Relaxed structures: InGa4As5

Hydrostatic pressure was applied to InGa4As5. The atoms and the lattice relaxed at each pressure.

InGa4As5 (R3m), at 2 GPa, relaxed in PBEsol:
{"group": "R3m", "cell": {"a": 4.022, "c": 49.4}, "sites": [["As", "3a", 0, 0, 0.1516], ["As", "3a", 0, 0, 0.3468], ["As", "3a", 0, 0, 0.55], ["As", "3a", 0, 0, 0.7536], ["As", "3a", 0, 0, 0.9484], ["Ga", "3a", 0, 0, 0.2008], ["Ga", "3a", 0, 0, 0.5992], ["Ga", "3a", 0, 0, 0.8025], ["Ga", "3a", 0, 0, 0.9976], ["In", "3a", 0, 0, 0.3994]]}

InGa4As5 (R3m), at 4 GPa, relaxed in PBEsol:
{"group": "R3m", "cell": {"a": 3.987, "c": 49.006}, "sites": [["As", "3a", 0, 0, 0.0516], ["As", "3a", 0, 0, 0.2463], ["As", "3a", 0, 0, 0.45], ["As", "3a", 0, 0, 0.6533], ["As", "3a", 0, 0, 0.8483], ["Ga", "3a", 0, 0, 0.0024], ["Ga", "3a", 0, 0, 0.1974], ["Ga", "3a", 0, 0, 0.4008], ["Ga", "3a", 0, 0, 0.7991], ["In", "3a", 0, 0, 0.6007]]}

InGa4As5 (R3m), at 8 GPa, relaxed in PBEsol:
{"group": "R3m", "cell": {"a": 3.928, "c": 48.338}, "sites": [["As", "3a", 0, 0, 0.1517], ["As", "3a", 0, 0, 0.3466], ["As", "3a", 0, 0, 0.55], ["As", "3a", 0, 0, 0.7539], ["As", "3a", 0, 0, 0.9483], ["Ga", "3a", 0, 0, 0.2009], ["Ga", "3a", 0, 0, 0.5992], ["Ga", "3a", 0, 0, 0.8027], ["Ga", "3a", 0, 0, 0.9975], ["In", "3a", 0, 0, 0.3991]]}
